Relaxed structures from a DFT study of interstitial Mg in CaF2 (Fm-3m)

They can include metastable forms and reference structures, such as a clean host or a free molecule. Learned potentials proposed many of the starting structures, and made any amorphous part.

A periodic cell (Ca39F78Mg), relaxed in r2SCAN:
118
Lattice="-8.1575 5.4383 8.1575 -8.1575 -8.1575 5.4383 8.1575 5.4383 8.1575" pbc="T T T"
F -1.36 -1.369 1.363
Ca -2.705 -0.022 2.728
F -4.057 -4.085 4.083
F -4.088 -1.36 4.081
F -1.381 -1.358 4.073
F -4.069 1.347 4.063
F -1.371 1.362 4.083
F 1.358 1.382 4.072
Ca -2.727 -2.705 5.43
Ca -2.713 2.723 5.45
Ca 2.72 2.663 5.412
Ca -5.436 -5.435 5.462
Ca -5.437 -0.008 5.453
Ca -0.032 0.006 5.457
F -6.799 1.357 6.744
F -6.802 -6.775 6.799
F -6.812 -4.067 6.808
F -4.11 -4.067 6.809
F -6.794 -1.365 6.801
F -4.082 -1.362 6.808
F -1.358 -1.364 6.803
F 1.355 1.292 6.804
F -4.086 1.36 6.758
F -1.375 1.363 6.802
F 1.347 3.929 6.781
F 4.099 4.041 6.779
F -6.801 4.083 6.82
F -4.075 4.086 6.775
F -1.352 4.073 6.796
Ca -8.191 -0.035 8.125
Ca -2.701 -0.023 8.137
Ca 2.691 5.154 8.135
Ca -8.135 -5.439 8.182
Ca -5.444 -2.709 8.182
Ca -5.443 2.741 8.202
Ca -0.025 2.67 8.166
F -6.907 1.324 9.342
F -3.971 1.363 9.38
F -4.032 4.137 9.446
F -6.843 4.163 9.443
F -9.521 -4.085 9.509
F -6.792 -4.074 9.526
F -4.088 -4.072 9.526
F -9.534 -1.387 9.496
F -1.36 -1.37 9.524
F -6.803 -1.345 9.534
F -9.524 1.344 9.518
F -1.34 1.337 9.526
F 1.384 1.343 9.508
F 1.339 4.027 9.542
F -1.346 4.069 9.503
F 4.097 4.053 9.533
F -4.079 -1.343 9.556
Ca -5.445 0.23 10.712
Ca -2.766 2.735 10.847
Ca -5.439 5.377 10.845
Ca -8.148 -2.729 10.875
Ca -2.74 -2.715 10.868
Ca -10.87 0.007 10.855
Ca 0.03 0.001 10.853
Ca -8.025 2.722 10.867
Ca 2.733 2.683 10.898
Ca -0.009 5.418 10.881
F -5.576 2.571 11.006
F -9.534 -1.357 12.209
F -1.373 -1.373 12.21
F -12.236 -1.342 12.241
F -9.51 1.388 12.218
F -1.237 1.364 12.228
F 1.403 1.355 12.243
F -1.328 4.073 12.226
F 1.379 4.077 12.23
F -3.966 4.194 12.22
F -4.082 6.809 12.228
F -1.355 6.804 12.239
F 1.328 6.776 12.232
F -6.795 -1.592 12.34
F -3.824 1.278 12.288
F -6.897 4.226 12.272
F -4.203 -1.286 12.364
Ca -5.428 2.838 13.355
Ca -10.865 -2.716 13.576
Ca -0.005 -2.719 13.584
Mg -5.471 -0.132 13.598
Ca -8.329 0.031 13.608
Ca -2.503 0.011 13.588
Ca 0.031 2.731 13.584
Ca -2.694 5.451 13.594
Ca -0.019 8.163 13.628
F -6.669 -1.351 14.873
F -12.227 -1.348 14.948
F -4.17 -1.296 14.862
F -4.242 1.22 14.855
F -6.786 4.003 14.939
F -4.065 4.028 14.926
F -1.365 4.057 14.93
F -9.513 -1.388 14.989
F -1.356 -1.373 14.975
F -9.601 1.379 14.969
F -1.369 1.373 14.975
F -4.073 6.774 14.957
F -1.363 6.794 14.961
F -1.379 9.523 14.96
F -6.935 1.172 15.21
Ca -10.903 0 16.33
Ca -8.162 2.709 16.33
Ca -2.738 2.717 16.3
Ca -5.434 5.391 16.288
Ca -2.688 8.125 16.333
Ca -5.477 0.02 16.535
F -9.534 1.358 17.689
F -4.068 1.379 17.674
F -6.792 4.073 17.672
F -4.076 4.071 17.665
F -4.086 6.784 17.667
F -6.802 1.381 17.802
Ca -5.437 2.746 19.072
F -6.805 4.092 20.4

A periodic cell (Ca20F40Mg), relaxed in r2SCAN:
61
Lattice="-2.7192 5.4383 8.1575 8.1575 5.4383 2.7192 -8.1575 5.4383 -2.7192" pbc="T T T"
F -6.848 6.634 -1.359
F -4.068 6.631 -1.335
Ca -2.644 2.781 0.028
Ca -5.443 5.342 0.013
Ca -0.077 5.59 -0.009
Ca -2.764 8.156 -0.02
F 1.381 3.883 1.207
F -6.792 6.843 1.254
F -4.11 6.803 1.324
F -4.067 9.593 1.291
F -4.058 4.085 1.37
F -1.318 4.155 1.358
F -1.441 6.866 1.361
F -1.395 9.522 1.367
F 1.356 9.455 1.366
F 1.17 6.85 1.536
F 4.272 6.841 1.527
Ca -5.397 8.22 2.62
Ca -0.005 2.718 2.661
Ca -2.725 5.481 2.7
Ca -2.724 10.919 2.699
Ca 2.721 5.591 2.776
Ca -0.051 8.221 2.781
F -6.62 6.849 3.868
F -1.391 4.084 4.031
F 1.36 4.114 3.967
F 6.808 6.802 4.033
F -4.008 6.865 4.037
F -6.804 9.456 4.034
F -4.054 9.522 4.035
F -1.384 12.304 3.982
F -1.338 6.801 4.077
F 1.341 6.842 4.15
F 4.093 6.868 4.138
F -9.547 9.448 4.062
F -1.382 9.593 4.107
F -4.1 12.239 4.085
F 1.349 9.551 4.151
Ca -0.012 11.025 5.346
Ca -0.005 5.342 5.388
Ca -2.684 8.156 5.42
Ca -5.411 10.781 5.419
Ca -2.805 13.655 5.374
Ca 2.713 8.157 5.46
F -1.563 12.277 6.588
F -1.383 6.628 6.735
F 1.399 6.638 6.762
F -3.993 6.844 6.79
F -1.226 9.316 6.807
F -6.775 9.45 6.776
F -3.99 9.553 6.785
F 4.029 9.592 6.762
F -4.175 12.281 6.77
F 1.33 9.332 6.908
Ca -0.008 7.637 8.138
Mg -0.002 10.259 8.138
Ca 2.79 11.026 8.128
Ca -0.006 13.424 8.139
Ca -2.758 16.217 8.139
F 1.22 9.319 9.465
F 3.98 9.552 9.491

A periodic cell (Ca20F40Mg), relaxed in r2SCAN:
61
Lattice="-2.7192 5.4383 8.1575 8.1575 5.4383 2.7192 -8.1575 5.4383 -2.7192" pbc="T T T"
F -6.576 6.9 -1.385
Ca -2.577 2.675 -0.048
Ca -5.374 5.403 -0.041
Ca -0.068 5.664 -0.011
Ca -2.705 8.192 0.003
F -4.008 4.065 1.301
F 1.431 4.107 1.261
F -6.806 6.75 1.309
F -4.085 6.801 1.297
F -4.106 9.506 1.321
F 1.361 9.572 1.336
F -1.319 4.247 1.43
F 1.348 6.848 1.353
F -1.388 6.885 1.373
F -1.369 9.507 1.368
Ca -5.471 8.13 2.646
Ca -2.735 5.46 2.698
Ca 2.742 5.462 2.675
Ca 0.006 8.193 2.721
Ca -0.087 2.663 2.805
Ca -2.762 10.808 2.751
F 1.354 4.06 3.99
F -4.123 6.775 3.966
F 1.369 6.793 4.027
F 4.104 6.762 4.022
F -4.117 9.449 4.021
F -6.801 9.499 4.015
F 1.396 9.513 4.041
F -1.378 4.077 4.086
F -1.36 6.778 4.061
F -1.368 9.488 4.123
F -9.517 9.551 4.062
F -4.041 12.231 4.054
F -1.38 12.201 4.156
F 6.709 6.666 4.266
Ca 2.813 8.135 5.322
Ca 0.031 5.413 5.374
Ca -2.783 8.084 5.356
Ca -5.399 10.844 5.368
Ca 0.008 10.865 5.413
Ca -2.721 13.625 5.432
F -4.187 6.667 6.576
F 1.51 6.74 6.679
F -6.741 9.492 6.745
F 1.435 9.481 6.682
F 4.091 9.498 6.747
F -4.016 9.694 6.675
F 1.332 12.226 6.745
F -1.132 6.831 6.767
F -6.661 12.178 6.776
F -4.082 12.324 6.763
F -1.35 12.252 6.797
F -1.234 9.499 6.872
Ca 0.411 8.067 8.084
Ca 2.687 10.85 8.056
Ca 0.014 13.624 8.141
Mg -2.243 8.338 8.183
F 1.399 9.511 9.48
F 4.06 9.513 9.485
F 1.337 12.215 9.457
Ca 5.375 10.889 10.848

A periodic cell (Ca39F78Mg, charge -2), relaxed in r2SCAN:
118
Lattice="-8.1575 5.4383 8.1575 -8.1575 -8.1575 5.4383 8.1575 5.4383 8.1575" pbc="T T T"
F -1.016 -0.295 1.564
Ca -2.809 0.021 3
F -4.054 -4.068 4.044
F 1.371 1.404 4.094
F -1.313 -1.373 4.16
F -1.302 1.358 4.232
F -4.108 -1.391 4.275
F -4.09 1.436 4.265
Ca -5.416 -5.374 5.375
Ca -2.717 -2.723 5.448
Ca -5.45 0 5.456
Ca 0.026 0.02 5.471
Ca -2.69 2.751 5.468
Ca 2.68 2.883 5.553
F -6.648 3.993 6.694
F -6.77 -6.75 6.816
F -6.795 -4.09 6.752
F -4.072 -4.091 6.752
F -6.789 -1.355 6.807
F -4.065 -1.377 6.803
F -1.343 -1.37 6.827
F -6.792 1.354 6.813
F -1.358 1.353 6.844
F 1.354 1.355 6.8
F -4.074 4.082 6.795
F -1.432 4.107 6.804
F 1.094 4.055 6.771
F -4.05 1.337 6.852
F 3.275 3.28 7.994
Ca -8.279 -5.459 8.127
Ca -5.479 -2.77 8.142
Ca 2.545 5.398 8.142
Ca -8.125 0.007 8.163
Ca -2.695 -0.014 8.184
Ca -5.381 2.648 8.17
Ca -0.02 2.692 8.181
F -4.154 -1.353 9.305
F -4.063 -4.172 9.39
F -6.867 -4.098 9.46
F -9.521 -4.041 9.518
F -6.808 -1.356 9.496
F -1.268 -1.39 9.505
F -9.52 -1.327 9.495
F -6.753 1.327 9.545
F 1.344 1.324 9.526
F -9.448 1.383 9.504
F -4.057 1.376 9.519
F -1.358 1.36 9.523
F -6.703 3.998 9.536
F 1.2 4.029 9.536
F -4.09 4.106 9.51
F -1.411 4.093 9.507
F 5.115 3.443 10.137
F 3.185 5.497 10.399
Ca -2.839 -2.661 10.658
Ca 2.873 2.887 10.723
Ca -2.727 2.74 10.85
Ca -8.143 -2.683 10.852
Ca -5.306 -0.09 10.897
Ca -10.868 0.009 10.874
Ca -0.027 0.029 10.915
Ca -8.174 2.762 10.884
Ca -5.424 5.495 10.92
Ca 0.033 5.453 10.862
F -4.956 -2.908 11.371
F -2.928 -0.497 11.365
F -12.205 -1.365 12.201
F -9.52 -1.342 12.216
F -6.836 -1.261 12.229
F -9.52 1.373 12.216
F -6.831 1.424 12.215
F 1.406 1.397 12.192
F -4.18 1.531 12.241
F -1.286 1.523 12.186
F -6.797 4.127 12.231
F -4.079 4.127 12.221
F -1.352 4.129 12.209
F 1.375 4.102 12.228
F -4.063 6.809 12.207
F -1.349 6.813 12.203
F 1.338 6.806 12.261
F -0.946 -1.081 13.148
Ca -15.819 -2.773 13.511
Ca -2.722 0.321 13.529
Ca 0.07 2.778 13.549
Ca -2.705 5.434 13.548
Ca -10.881 -2.71 13.583
Ca -8.167 0.045 13.563
Ca -5.489 2.756 13.602
Ca -0.008 8.169 13.575
Mg -2.332 -2.557 13.658
F -4.071 6.711 14.83
F -12.26 -1.352 14.91
F -9.546 -1.36 14.923
F -6.913 -1.278 14.913
F -9.517 1.359 14.945
F -6.8 1.368 14.937
F -1.279 1.538 14.911
F -4.076 4.064 14.934
F -1.342 4.139 14.934
F -1.337 6.784 14.915
F -4.14 1.389 14.959
F -6.807 4.083 14.956
F -2.311 -0.683 15.585
Ca -5.372 -0.168 16.269
Ca -10.873 -0.033 16.274
Ca -8.125 2.687 16.311
Ca -2.704 2.719 16.287
Ca -5.461 5.448 16.293
Ca -2.798 7.922 16.299
F -9.516 1.346 17.644
F -6.758 1.312 17.614
F -4.047 1.331 17.634
F -4.044 4.029 17.631
F -6.773 4.055 17.643
F -4.107 6.601 17.67
Ca -5.365 2.69 18.921
F -6.656 4.094 20.272

A periodic cell (Ca20F40Mg, charge -2), relaxed in r2SCAN:
61
Lattice="-2.7192 5.4383 8.1575 8.1575 5.4383 2.7192 -8.1575 5.4383 -2.7192" pbc="T T T"
F -6.424 6.761 -1.404
Ca -2.599 2.794 -0.172
Ca -2.725 8.173 -0.157
Ca -5.367 5.331 -0.006
Ca 0.012 0.243 0.109
Ca 0.011 5.338 0.136
F -0.243 2.629 0.284
F -1.402 9.488 1.103
F -4.036 6.757 1.227
F -4.077 9.363 1.199
F -1.278 6.969 1.321
F 1.421 9.55 1.334
F 1.53 4.172 1.428
F -6.629 6.834 1.37
F 1.397 6.867 1.384
F -0.394 11.274 2.409
Ca 0.222 2.574 2.533
Ca -2.716 10.745 2.537
Ca -2.634 5.906 2.714
Ca -5.466 8.31 2.675
Ca 0.004 8.385 2.65
Ca 2.749 5.569 2.817
F 3.394 8.586 3.292
F 1.186 4.072 4.047
F 1.137 6.865 3.956
F -6.811 9.572 4.022
F -4.128 6.976 4.057
F -1.356 7.062 4.098
F -4.032 9.562 4.079
F 1.251 9.625 4.121
F -1.441 9.656 4.139
F -9.436 9.625 4.256
F -1.243 12.795 4.322
F -2.028 4.422 4.441
F 3.133 5.866 5.148
Ca -5.37 11.025 5.246
Ca 2.505 8.076 5.3
Ca -0.054 5.48 5.393
Ca -0.002 11.028 5.353
Ca -2.711 8.252 5.544
Mg 5.466 8.475 5.625
F 3.885 9.8 5.947
Ca -2.582 13.63 5.905
F -4.104 6.748 6.641
F -6.66 9.683 6.615
F -6.638 12.335 6.63
F -1.338 6.831 6.729
F -4.054 9.682 6.688
F 1.256 6.861 6.756
F -1.3 9.624 6.774
F 1.348 9.563 6.751
F 1.372 12.326 6.759
F -3.987 12.209 6.865
F 4.191 7.42 6.986
F -1.254 12.224 6.96
Ca 2.716 10.908 8.029
Ca -0.005 8.246 8.117
Ca 0.093 13.649 8.252
F 4.045 9.563 9.339
F 1.39 9.604 9.434
F 1.413 12.248 9.476

A periodic cell (Ca20F40Mg, charge -2), relaxed in r2SCAN:
61
Lattice="-2.7192 5.4383 8.1575 8.1575 5.4383 2.7192 -8.1575 5.4383 -2.7192" pbc="T T T"
F -7.137 6.054 -1.309
F -4.797 7.333 -0.98
F -3.199 5.274 -0.438
Ca -2.856 2.946 -0.014
Ca -0.212 5.369 -0.037
Ca -2.878 7.94 0.044
Ca -5.398 5.438 0.197
F 0.922 3.657 1.008
F -4.091 9.517 1.232
F 1.243 6.506 1.323
F -6.834 6.82 1.275
F -1.515 4.101 1.411
F -1.415 6.792 1.413
F 4.046 7.004 1.397
F -1.462 9.445 1.419
F -4.202 4.043 1.561
F -4.18 6.845 1.598
F 2.035 8.96 1.845
Ca 7.536 5.409 2.647
Ca -0.135 2.618 2.682
Ca 0.032 8.165 2.683
Ca -5.644 8.304 2.672
Ca -2.869 10.833 2.738
Ca -2.796 5.444 2.771
Ca 2.724 5.601 2.811
F -8.001 8.473 2.974
F -5.865 10.563 3.013
F 1.268 4.119 3.59
F -1.482 4.046 3.992
F -1.376 9.483 4.011
F -1.439 12.166 4.014
F -1.337 6.75 4.111
F -4.077 6.776 4.142
F 1.286 6.907 4.097
F 4.041 6.876 4.104
F 6.563 6.866 4.057
F -4.016 9.38 4.098
F -4.009 12.271 4.097
F 1.264 9.557 4.161
Ca 0.068 5.254 5.252
Ca -2.677 8.097 5.424
Mg -8.697 10.666 5.433
Ca -5.394 10.863 5.358
Ca -0.046 10.959 5.361
Ca 2.667 8.11 5.541
Ca -2.682 13.633 5.493
F -1.374 9.554 6.631
F -4.222 6.887 6.742
F -4.039 9.424 6.705
F 1.344 9.633 6.71
F -4.143 12.308 6.749
F -1.534 12.072 6.753
F 1.411 12.167 6.781
F 4.034 9.52 6.918
F -1.341 6.823 7.009
F 1.476 7.096 7.17
Ca -0.13 13.306 8.019
Ca -0.03 8.428 8.07
Ca 2.647 10.932 8.121
F 1.023 9.904 9.349
F 3.618 9.462 9.555

A periodic cell (Ca20F40Mg, charge -1, atomic moments summing to 0.4 μB), relaxed in r2SCAN:
61
Lattice="-2.7192 5.4383 8.1575 8.1575 5.4383 2.7192 -8.1575 5.4383 -2.7192" pbc="T T T"
F -6.865 6.816 -1.305
F -4.339 6.872 -1.304
F -4.366 4.001 -1.218
F -2.514 5.552 -0.181
Ca -2.693 7.992 -0.112
Ca 0.041 0.038 0.019
Ca -2.772 2.818 0.007
Ca -5.474 5.478 0.118
F -4.102 9.456 1.212
F -1.337 9.484 1.232
F -1.299 4.012 1.385
F 1.346 4.085 1.377
F 1.345 6.812 1.368
F -6.824 6.852 1.422
F -4.152 6.859 1.447
F -1.273 6.916 1.443
F 1.293 9.559 1.403
F -4.127 4.07 1.451
Ca -2.721 10.841 2.294
Ca 2.687 5.437 2.641
Ca -2.682 5.516 2.592
Ca 0.022 8.201 2.738
Ca 0.006 2.74 2.753
Ca -5.44 8.248 2.755
F 4.016 6.793 3.905
F -1.44 9.585 3.925
F -4.196 9.989 3.857
F -1.293 4.196 4.032
F 1.376 4.135 4.105
F -1.322 6.846 4.115
F 1.378 6.847 4.096
F 6.806 6.849 4.051
F -4.034 6.994 4.082
F -6.851 9.513 4.13
F -9.468 9.62 4.109
F 1.308 9.551 4.143
F -1.317 12.252 4.177
Mg -3.082 11.263 5.028
Ca 0.053 5.499 5.447
Ca -2.694 13.949 5.428
Ca -2.66 8.161 5.485
Ca 2.731 8.191 5.479
Ca 0.003 10.902 5.525
Ca -5.771 10.825 5.724
F 4.537 7.118 6.339
F -4.5 9.068 6.359
F -3.998 6.727 6.84
F -1.283 6.822 6.83
F 1.427 6.801 6.824
F 1.389 9.542 6.812
F 4.103 9.739 6.781
F -1.29 12.332 6.849
F 1.397 12.266 6.802
F -1.296 9.471 6.892
Ca -2.843 10.919 8.105
Ca 0.009 8.21 8.187
Ca 2.75 10.962 8.175
Ca -0.033 13.596 8.192
F 1.386 9.559 9.478
F 4.088 9.594 9.544
F 1.367 12.251 9.474

A periodic cell (Ca20F40Mg, charge +1, atomic moments summing to 0.5 μB), relaxed in r2SCAN:
61
Lattice="-2.7192 5.4383 8.1575 8.1575 5.4383 2.7192 -8.1575 5.4383 -2.7192" pbc="T T T"
Ca -8.1 5.434 -2.69
F -4.141 4.09 -1.301
F -6.812 6.798 -1.316
F -4.141 6.781 -1.303
Ca -2.747 2.745 -0.004
Ca -2.751 8.126 -0.003
Ca -5.491 5.438 0.062
F 1.332 4.073 1.342
F 1.332 6.796 1.343
F -4.128 9.49 1.3
F -1.342 9.479 1.315
F -4.103 4.075 1.394
F -1.376 4.08 1.356
F 4.079 4.078 1.371
F -6.84 6.813 1.409
F -4.1 6.791 1.394
F -1.375 6.791 1.356
F 4.077 6.795 1.373
F 1.348 9.511 1.404
Ca -2.729 10.873 2.301
Ca 0.002 2.734 2.72
Ca -2.718 5.436 2.717
Ca 2.657 5.432 2.665
Ca -0.001 8.139 2.718
Ca -5.436 8.155 2.732
F 4.03 6.819 4.019
F 6.816 6.832 4.033
F -3.994 9.614 4.047
F -3.98 12.15 4.049
F -1.344 4.066 4.098
F 1.363 4.076 4.082
F -4.057 6.815 4.105
F -1.341 6.798 4.099
F 1.361 6.797 4.08
F -6.761 9.508 4.105
F 1.316 9.496 4.13
F -9.469 9.561 4.116
F -1.46 9.589 4.058
F -1.448 12.143 4.054
Mg -2.717 10.873 4.947
Ca 0.047 5.433 5.441
Ca -2.7 7.994 5.53
Ca 2.722 8.151 5.455
Ca -5.594 10.874 5.529
Ca 0.154 10.877 5.55
Ca -2.702 13.753 5.528
F -1.309 6.749 6.837
F -4.065 6.756 6.846
F 1.399 6.798 6.823
F -4.173 9.431 6.775
F -1.256 9.418 6.806
F 1.424 9.5 6.848
F 4.098 9.502 6.825
F -4.173 12.314 6.778
F -1.259 12.33 6.806
F 1.425 12.247 6.851
Ca -2.733 10.872 8.11
Ca 0.017 8.143 8.206
Ca 2.738 10.875 8.203
Ca 0.014 13.605 8.204
F 4.09 9.551 9.565

A periodic cell (Ca20F40Mg, charge +2), relaxed in HSE06:
61
Lattice="-2.7192 5.4383 8.1575 8.1575 5.4383 2.7192 -8.1575 5.4383 -2.7192" pbc="T T T"
F -6.773 6.781 -1.348
Ca -2.719 2.716 -0.003
Ca -5.425 5.444 -0.002
Ca -0.014 5.444 -0.003
Ca -2.719 8.159 -0.003
F -4.072 4.082 1.338
F -1.377 6.793 1.35
F 1.335 6.782 1.342
F -1.373 9.521 1.35
F 1.338 9.529 1.347
F -1.36 4.09 1.371
F 1.381 4.09 1.367
F 4.091 4.083 1.364
F -4.09 6.785 1.356
F -4.082 9.528 1.36
F -6.915 6.918 1.484
Ca 0.013 2.716 2.509
Ca -2.718 5.432 2.702
Ca 2.73 5.427 2.723
Mg -8.157 8.156 2.716
Ca -5.231 8.157 2.728
Ca -0.039 8.157 2.682
Ca -2.713 10.886 2.705
F 1.363 6.802 4.046
F -9.418 9.413 3.966
F -6.933 9.39 3.952
F 1.365 9.518 4.046
F -4.089 6.785 4.097
F -1.39 6.794 4.07
F 4.086 6.792 4.062
F 6.801 6.785 4.081
F -4.097 9.532 4.101
F -1.39 9.511 4.072
F -4.066 12.223 4.055
F -1.227 3.954 4.199
F 1.258 3.97 4.187
F -1.243 12.343 4.181
Ca -0.001 5.658 5.436
Ca 2.754 8.156 5.396
Ca 0.001 10.655 5.435
Ca -2.926 13.598 5.424
Ca -2.754 8.157 5.475
Ca -5.438 10.871 5.451
F 1.246 12.34 6.689
F -1.238 12.361 6.666
F -4.086 6.792 6.809
F -1.363 6.804 6.824
F 1.39 6.792 6.801
F -6.797 9.529 6.781
F -4.085 9.521 6.814
F -1.365 9.521 6.825
F 1.39 9.51 6.799
F 4.095 9.532 6.77
F -6.78 12.232 6.802
F -4.065 12.223 6.795
Ca 0.04 8.157 8.188
Ca 2.712 10.886 8.165
Ca -0.014 13.594 8.362
F 4.081 9.529 9.511
F 1.357 12.224 9.509
Ca 5.428 10.865 10.867

A periodic cell (Ca20F40Mg, charge +1, net moment 1 μB), relaxed in HSE06:
61
Lattice="-2.7192 5.4383 8.1575 8.1575 5.4383 2.7192 -8.1575 5.4383 -2.7192" pbc="T T T"
F -6.793 6.741 -1.438
F -4.097 6.778 -1.366
Ca -2.719 2.68 -0.003
Ca -5.414 5.407 -0.043
Ca -0.024 5.407 0.037
Ca -2.719 8.118 -0.002
F -6.691 6.8 1.249
F -4.059 4.065 1.332
F -1.384 9.504 1.337
F 1.35 9.479 1.298
F -1.354 4.019 1.388
F 1.369 4.041 1.415
F 4.103 4.064 1.376
F -4.012 6.733 1.353
F 1.355 6.741 1.432
F 4.083 6.733 1.424
F -1.341 6.777 1.361
F -4.111 9.458 1.362
Ca 0.004 2.588 2.547
Ca -2.676 5.408 2.708
Ca -5.269 8.027 2.721
Ca -0.02 8.212 2.675
Mg -8.157 8.652 2.716
Ca -2.759 10.845 2.693
Ca 2.727 5.408 2.759
F 6.793 6.733 4.009
F -1.368 6.888 4.049
F -6.913 9.549 4.002
F -9.442 9.552 3.958
F -1.467 12.236 3.97
F -1.244 4.11 4.149
F -4.004 6.74 4.081
F 4.074 6.777 4.093
F 1.387 6.89 4.067
F -4.136 9.48 4.085
F -1.383 9.546 4.086
F 1.35 9.548 4.052
F -4.154 12.179 4.071
F 1.284 4.115 4.193
Ca 0.001 5.891 5.435
Ca 2.76 8.211 5.415
Ca -5.481 10.847 5.443
Ca 0 10.911 5.436
Ca -2.889 13.465 5.431
Ca -2.76 8.211 5.456
F -4.074 6.777 6.778
F -1.386 6.889 6.803
F 1.368 6.888 6.822
F -6.802 9.458 6.764
F -4.098 9.503 6.819
F -1.35 9.547 6.818
F 1.383 9.546 6.785
F 4.136 9.48 6.786
F -4.146 12.171 6.8
F -1.466 12.237 6.903
F 1.468 12.235 6.901
Ca 0.02 8.212 8.195
Ca 2.76 10.845 8.179
Ca -0.003 13.466 8.323
F 4.11 9.457 9.509
Ca 5.431 10.846 10.83

A periodic cell (Ca20F40Mg), relaxed in HSE06:
61
Lattice="-2.7192 5.4383 8.1575 8.1575 5.4383 2.7192 -8.1575 5.4383 -2.7192" pbc="T T T"
Ca -8.138 5.46 -2.69
F -4.298 6.933 -1.413
F -4.257 4.019 -1.326
F -6.867 6.833 -1.337
F -2.591 5.634 -0.171
Ca -2.764 2.824 -0.019
Ca -5.421 5.496 0.035
Ca -0.223 5.464 0.034
Ca -2.745 8.014 -0.047
F 1.299 4.113 1.325
F 1.314 6.826 1.314
F -4.11 9.508 1.261
F -1.351 9.525 1.33
F -1.366 4.026 1.439
F -4.152 4.082 1.417
F -6.811 6.872 1.376
F -4.175 6.885 1.439
F 1.326 9.56 1.386
F -1.314 6.931 1.481
Ca -2.762 10.908 2.336
Ca -2.737 5.494 2.617
Ca 2.67 5.466 2.622
Ca 0.002 2.748 2.736
Ca 0.022 8.228 2.736
Ca -5.43 8.255 2.749
F -3.877 12.316 3.757
F 4.024 6.829 3.894
F 6.79 6.856 4.025
F 1.372 4.136 4.076
F -1.314 4.175 4.068
F -4.041 6.875 4.069
F -1.31 6.863 4.105
F 1.373 6.851 4.062
F -6.793 9.545 4.108
F -9.485 9.646 4.099
F 1.323 9.574 4.093
F -4.027 9.738 4.072
F -1.403 12.215 4.111
F -1.517 9.713 4.151
Mg -2.847 11.079 5.133
Ca 0.064 5.502 5.438
Ca 2.726 8.17 5.44
Ca -2.707 8.02 5.456
Ca 0.158 10.955 5.483
Ca -2.673 13.864 5.452
Ca -5.666 10.881 5.678
F -4.112 9.268 6.664
F -1.437 9.65 6.727
F -1.17 12.372 6.697
F -4.052 6.689 6.799
F 1.41 6.83 6.811
F -1.321 6.856 6.819
F 1.357 9.537 6.795
F 4.085 9.613 6.801
F 1.473 12.272 6.799
Ca -0.068 8.264 8.129
Ca 2.725 10.889 8.18
Ca -0.027 13.601 8.153
F 1.342 9.557 9.484
F 1.358 12.255 9.451
F 4.06 9.47 9.56

A periodic cell (Ca20F40Mg, charge -1, net moment 1 μB), relaxed in HSE06:
61
Lattice="-2.7192 5.4383 8.1575 8.1575 5.4383 2.7192 -8.1575 5.4383 -2.7192" pbc="T T T"
F -6.44 6.765 -1.472
Ca -2.586 2.807 -0.095
Ca -2.771 8.168 -0.112
Ca -5.416 5.396 -0.041
Ca 0.035 0.208 0.08
Ca -0.01 5.331 0.098
F -0.283 2.569 0.268
F -1.448 9.487 1.126
F 1.492 4.126 1.342
F -4.074 6.754 1.26
F -1.34 6.911 1.327
F -4.135 9.403 1.256
F -6.674 6.824 1.367
F 1.337 6.825 1.381
F 4.081 6.843 1.441
F 1.417 9.49 1.376
F -0.389 11.291 2.347
Ca 0.226 2.574 2.499
Ca -2.671 10.812 2.564
Ca 2.664 5.475 2.713
Ca -2.698 5.82 2.732
Ca -5.492 8.251 2.685
Ca -0.047 8.317 2.65
F 3.798 9.175 3.737
F 1.223 4.095 4.036
F 1.17 6.849 4.002
F -6.82 9.569 4.009
F -4.119 9.697 3.983
F -4.132 7.004 4.058
F -1.392 7.013 4.071
F -1.477 9.628 4.109
F 1.233 9.586 4.074
F -3.878 12.642 4.158
F -9.468 9.596 4.275
F -1.25 12.736 4.332
F -1.879 4.366 4.445
F 3.704 6.482 4.387
Ca 2.509 8.177 5.305
Ca -5.408 10.979 5.348
Ca -0.036 10.998 5.344
Ca -0.064 5.463 5.395
Ca -2.733 8.235 5.516
Mg 5.544 8.432 5.753
Ca -2.627 13.607 5.9
F 3.933 9.714 6.328
F -4.144 6.726 6.66
F -1.314 6.831 6.7
F 1.382 6.821 6.721
F -6.718 9.616 6.651
F -4.09 9.64 6.687
F -1.337 9.6 6.749
F 1.312 9.58 6.731
F -6.68 12.311 6.669
F 1.345 12.299 6.79
F -4.04 12.204 6.871
F -1.298 12.2 6.963
Ca 0.014 8.227 8.056
Ca 2.69 10.909 8.059
Ca 0.06 13.621 8.234
F 4.007 9.548 9.374
F 1.365 9.588 9.431

A periodic cell (Ca20F40Mg, charge -2), relaxed in HSE06:
61
Lattice="-2.7192 5.4383 8.1575 8.1575 5.4383 2.7192 -8.1575 5.4383 -2.7192" pbc="T T T"
F -7.011 6.638 -1.385
F -4.476 7.632 -1.116
F -2.361 6.09 -0.739
Ca -5.465 5.489 -0.069
Ca -2.731 2.676 -0.016
Ca -0.215 5.563 -0.023
Ca -2.659 8.02 0.352
F -4.104 4.065 1.018
F -1.352 4.034 1.277
F -6.822 6.801 1.289
F -4.118 9.497 1.318
F 1.279 9.452 1.344
F 1.286 4.081 1.383
F -4.119 6.722 1.417
F 1.297 6.747 1.418
F -1.427 9.536 1.542
F -1.379 6.689 1.66
Ca -5.479 8.125 2.609
Ca -0.098 2.671 2.683
Ca 2.689 5.4 2.703
Ca -2.728 10.989 2.723
Ca -0.012 8.139 2.782
Ca -2.848 5.24 2.881
F 1.409 4.081 4.017
F 4.026 6.703 3.997
F 6.736 6.738 4.015
F -4.073 7.079 4.037
F -6.741 9.421 3.954
F 1.322 9.518 4.007
F -4.037 9.646 3.978
F -1.116 4.099 4.077
F -9.368 9.494 4.064
F -1.347 9.488 4.139
F -1.282 12.126 4.095
F -1.314 6.797 4.176
F 1.389 6.795 4.204
Ca 2.86 8.284 5.253
Ca -2.728 8.138 5.383
Ca -5.46 10.597 5.402
Ca -2.57 13.591 5.358
Ca 0.013 5.439 5.491
Ca 0.06 10.775 5.496
F 5.052 8.333 5.823
F 3.038 10.393 5.894
F -1.603 6.695 6.746
F -4.115 9.335 6.699
F -6.95 9.49 6.653
F 1.254 12.305 6.733
F -4.187 6.776 6.822
F -1.557 9.525 6.792
F -1.38 12.113 6.761
F 0.931 6.442 7.426
F -3.294 13.637 7.595
F 4.8 10.217 8.018
Ca 2.719 11.117 7.989
Ca -2.933 16.011 7.951
Ca -0.568 8.062 8.111
Mg 2.263 8.148 8.248
Ca -0.131 13.532 8.15
F 1.256 12.2 9.478
F 2.703 9.669 9.728
